Computed properties of PdSbF6 (Fm-3m)

The starting structure is a calculated one from the Alexandria database (agm002270909).

How was it computed?
Our DFT code relaxed the cell in r2SCAN, with our DFT code's soft PAW datasets, plane waves to 500 eV, Gaussian smearing of 0.1 eV. A copy was also relaxed with PBEsol (our DFT code) and the machine-learned potential SevenNet-0.

Computing times, on virtual CPUs of a shared Intel Xeon server
Method | k-points | One run
r2SCAN (our DFT code) | 7×7×7 | 30 s on 1 CPU
r2SCAN (GPAW) | 7×7×7 | not given
PBEsol (our DFT code) | 7×7×7 | 20 s on 1 CPU
r2SCAN (our DFT code, second run) | 7×7×7 | 20 s on 1 CPU
SCAN+rVV10 (VASP) | 7×7×7 | not given
SevenNet-0 | n/a | under 1 s on 1 CPU
PBEsol+DMFT (w2dynamics) | 10×10×10 | not given
One run is the wall time to compute the 8-atom cell from scratch, at fixed geometry with those k-points, plus any analysis of its bands, orbitals and charges, which differs between methods. DMFT's k-points and times are for primitive cells, which can have fewer atoms, and one run covers its bands and all the iterations of its loop.

The density of states is a broadened average over interpolated bands, and can be 20% or more from the value at the Fermi level itself.

What does the calculation predict?
Property | r2SCAN | PBEsol | SevenNet-0
Formation energy (eV/atom) | −1.967 | −1.775 | −1.811
Volume per atom (Å³) | 18.80 | 17.98 | 19.23
Bulk modulus (GPa) | n/a | 64 | n/a
Density of states at E_F (states/eV per atom) | 0.74 | 0.53 | n/a
Shear modulus (GPa) | n/a | 16 | n/a
Debye temperature from elasticity (K) | n/a | 255 | n/a

It has no band gap in r2SCAN, and the states at the Fermi level are mainly Pd d. In GPAW, r2SCAN gives a volume per atom of 18.39 Å³. The hybrid HSE06 in our DFT code has no result, as its electronic state failed the program's own checks. The hybrid HSE06 in the program VASP has no result, as it failed a test of convergence. Dynamical mean-field theory (PBEsol+DMFT in w2dynamics; U = 5.2 eV and J = 0.7 eV on Pd d; a static U of 12 eV on F p and 2 eV on Sb p) describes the paramagnet at 600 K. Such results depend on U and J, and some true Mott insulators stay metals. The paramagnet is a bad metal with frozen moments, and no quasiparticles at the Fermi level. It has unscreened d moments of up to 1.7 μB.

What is known of its stability?
At 0 K, PBEsol finds no imaginary vibration in a supercell of 216 atoms, though SevenNet-0 finds it unstable, with imaginary vibration at the zone centre (down to 63i cm⁻¹).

Where are the atoms?
data_PdSbF6
_symmetry_space_group_name_H-M 'Fm-3m'
_symmetry_Int_Tables_number 225
_cell_length_a 8.441
_cell_length_b 8.441
_cell_length_c 8.441
_cell_angle_alpha 90
_cell_angle_beta 90
_cell_angle_gamma 90
loop_
_atom_site_label
_atom_site_fract_x
_atom_site_fract_y
_atom_site_fract_z
F1 0 0 0.2721
Pd1 0 0 0
Sb1 0 0 0.5